Relaxed structures: Au3Zn8

In Au3Zn8, every Au atom was replaced by Pd, Ag or Cd. Each began in the structure of Au3Zn8, and the atoms and the lattice relaxed within its symmetry.

Au3Zn8 (C2/m), relaxed in PBEsol:
{"group": "C2/m", "cell": {"a": 8.702, "b": 3.841, "c": 9.918, "beta": 104.4}, "sites": [["Au", "2a", 0, 0, 0], ["Au", "4i", 0.1005, 0, 0.6439], ["Zn", "4i", 0.0459, 0.5, 0.8169], ["Zn", "4i", 0.1329, 0.5, 0.453], ["Zn", "4i", 0.178, 0, 0.2732], ["Zn", "4i", 0.2248, 0.5, 0.0875]]}

Au3Zn8 (C2/m), relaxed in HISS:
{"group": "C2/m", "cell": {"a": 8.808, "b": 3.86, "c": 10.047, "beta": 104.37}, "sites": [["Au", "2a", 0, 0, 0], ["Au", "4i", 0.1002, 0, 0.6438], ["Zn", "4i", 0.046, 0.5, 0.8167], ["Zn", "4i", 0.1325, 0.5, 0.453], ["Zn", "4i", 0.1788, 0, 0.2734], ["Zn", "4i", 0.2246, 0.5, 0.0875]]}

Pd3Zn8 (C2/m), relaxed in r2SCAN:
{"group": "C2/m", "cell": {"a": 8.863, "b": 3.641, "c": 9.748, "beta": 103.54}, "sites": [["Pd", "2a", 0, 0, 0], ["Pd", "4i", 0.0957, 0, 0.6444], ["Zn", "4i", 0.045, 0.5, 0.8204], ["Zn", "4i", 0.1329, 0.5, 0.4568], ["Zn", "4i", 0.1799, 0, 0.2743], ["Zn", "4i", 0.2275, 0.5, 0.0909]]}

Pd3Zn8 (C2/m), relaxed in HSE06:
{"group": "C2/m", "cell": {"a": 8.976, "b": 3.682, "c": 9.786, "beta": 103.13}, "sites": [["Pd", "2a", 0, 0, 0], ["Pd", "4i", 0.0964, 0, 0.6451], ["Zn", "4i", 0.0449, 0.5, 0.8206], ["Zn", "4i", 0.1311, 0.5, 0.4576], ["Zn", "4i", 0.1802, 0, 0.275], ["Zn", "4i", 0.2272, 0.5, 0.0911]]}

Pd3Zn8 (C2/m), relaxed in HISS:
{"group": "C2/m", "cell": {"a": 8.944, "b": 3.664, "c": 9.763, "beta": 103.19}, "sites": [["Pd", "2a", 0, 0, 0], ["Pd", "4i", 0.0961, 0, 0.6451], ["Zn", "4i", 0.0449, 0.5, 0.8207], ["Zn", "4i", 0.1316, 0.5, 0.4577], ["Zn", "4i", 0.1802, 0, 0.2748], ["Zn", "4i", 0.2273, 0.5, 0.0912]]}

Ag3Zn8 (C2/m), relaxed in r2SCAN:
{"group": "C2/m", "cell": {"a": 8.828, "b": 3.838, "c": 9.941, "beta": 104.39}, "sites": [["Ag", "2a", 0, 0, 0], ["Ag", "4i", 0.0921, 0, 0.6414], ["Zn", "4i", 0.0439, 0.5, 0.8181], ["Zn", "4i", 0.1387, 0.5, 0.4534], ["Zn", "4i", 0.1834, 0, 0.2726], ["Zn", "4i", 0.2268, 0.5, 0.0888]]}

Ag3Zn8 (C2/m), relaxed in HSE06:
{"group": "C2/m", "cell": {"a": 8.959, "b": 3.87, "c": 10.105, "beta": 104.25}, "sites": [["Ag", "2a", 0, 0, 0], ["Ag", "4i", 0.0925, 0, 0.6411], ["Zn", "4i", 0.0445, 0.5, 0.8181], ["Zn", "4i", 0.1376, 0.5, 0.4536], ["Zn", "4i", 0.1833, 0, 0.2727], ["Zn", "4i", 0.2267, 0.5, 0.0889]]}

Ag3Zn8 (C2/m), relaxed in HISS:
{"group": "C2/m", "cell": {"a": 8.927, "b": 3.853, "c": 10.061, "beta": 104.3}, "sites": [["Ag", "2a", 0, 0, 0], ["Ag", "4i", 0.092, 0, 0.6412], ["Zn", "4i", 0.0443, 0.5, 0.8183], ["Zn", "4i", 0.1382, 0.5, 0.4536], ["Zn", "4i", 0.1835, 0, 0.2727], ["Zn", "4i", 0.2268, 0.5, 0.089]]}

Cd3Zn8 (C2/m), relaxed in r2SCAN (doubtful: it relaxed to a cell whose proportions differ from the given one's by over 8%):
{"group": "C2/m", "cell": {"a": 10.938, "b": 3.56, "c": 10.776, "beta": 117.72}, "sites": [["Cd", "2a", 0, 0, 0], ["Cd", "4i", 0.1006, 0, 0.6404], ["Zn", "4i", 0.0459, 0.5, 0.8174], ["Zn", "4i", 0.1456, 0.5, 0.4499], ["Zn", "4i", 0.1699, 0, 0.2775], ["Zn", "4i", 0.2336, 0.5, 0.0836]]}

Cd3Zn8 (C2/m), relaxed in HSE06:
{"group": "C2/m", "cell": {"a": 10.41, "b": 3.866, "c": 10.609, "beta": 114.86}, "sites": [["Cd", "2a", 0, 0, 0], ["Cd", "4i", 0.099, 0, 0.6403], ["Zn", "4i", 0.0462, 0.5, 0.8172], ["Zn", "4i", 0.1455, 0.5, 0.4498], ["Zn", "4i", 0.1746, 0, 0.2766], ["Zn", "4i", 0.2318, 0.5, 0.0835]]}

Cd3Zn8 (C2/m), relaxed in HISS:
{"group": "C2/m", "cell": {"a": 10.156, "b": 3.879, "c": 10.523, "beta": 113.81}, "sites": [["Cd", "2a", 0, 0, 0], ["Cd", "4i", 0.0986, 0, 0.6402], ["Zn", "4i", 0.0467, 0.5, 0.8172], ["Zn", "4i", 0.1461, 0.5, 0.4495], ["Zn", "4i", 0.1749, 0, 0.2761], ["Zn", "4i", 0.2318, 0.5, 0.0839]]}

Cd3Zn8 (C2/m), held on the lattice of Au3Zn8, relaxed in PBEsol:
{"group": "C2/m", "cell": {"a": 8.702, "b": 3.841, "c": 9.918, "beta": 104.4}, "sites": [["Cd", "2a", 0, 0, 0], ["Cd", "4i", 0.0917, 0, 0.6401], ["Zn", "4i", 0.0439, 0.5, 0.8182], ["Zn", "4i", 0.1417, 0.5, 0.4517], ["Zn", "4i", 0.182, 0, 0.2707], ["Zn", "4i", 0.227, 0.5, 0.0895]]}

Cd3Zn8 (C2/m), held on the lattice of Au3Zn8, relaxed in r2SCAN:
{"group": "C2/m", "cell": {"a": 8.751, "b": 3.856, "c": 9.982, "beta": 104.35}, "sites": [["Cd", "2a", 0, 0, 0], ["Cd", "4i", 0.0912, 0, 0.6403], ["Zn", "4i", 0.0436, 0.5, 0.8182], ["Zn", "4i", 0.1424, 0.5, 0.4518], ["Zn", "4i", 0.1823, 0, 0.2706], ["Zn", "4i", 0.2272, 0.5, 0.0896]]}

Cd3Zn8 (C2/m), held on the lattice of Au3Zn8, relaxed in HSE06:
{"group": "C2/m", "cell": {"a": 8.843, "b": 3.881, "c": 10.088, "beta": 104.3}, "sites": [["Cd", "2a", 0, 0, 0], ["Cd", "4i", 0.092, 0, 0.6398], ["Zn", "4i", 0.0443, 0.5, 0.8182], ["Zn", "4i", 0.1414, 0.5, 0.4517], ["Zn", "4i", 0.1815, 0, 0.2706], ["Zn", "4i", 0.2272, 0.5, 0.0898]]}

Cd3Zn8 (C2/m), held on the lattice of Au3Zn8, relaxed in HISS:
{"group": "C2/m", "cell": {"a": 8.807, "b": 3.861, "c": 10.048, "beta": 104.36}, "sites": [["Cd", "2a", 0, 0, 0], ["Cd", "4i", 0.0919, 0, 0.6399], ["Zn", "4i", 0.0443, 0.5, 0.8182], ["Zn", "4i", 0.1414, 0.5, 0.4517], ["Zn", "4i", 0.1815, 0, 0.2706], ["Zn", "4i", 0.2272, 0.5, 0.0898]]}
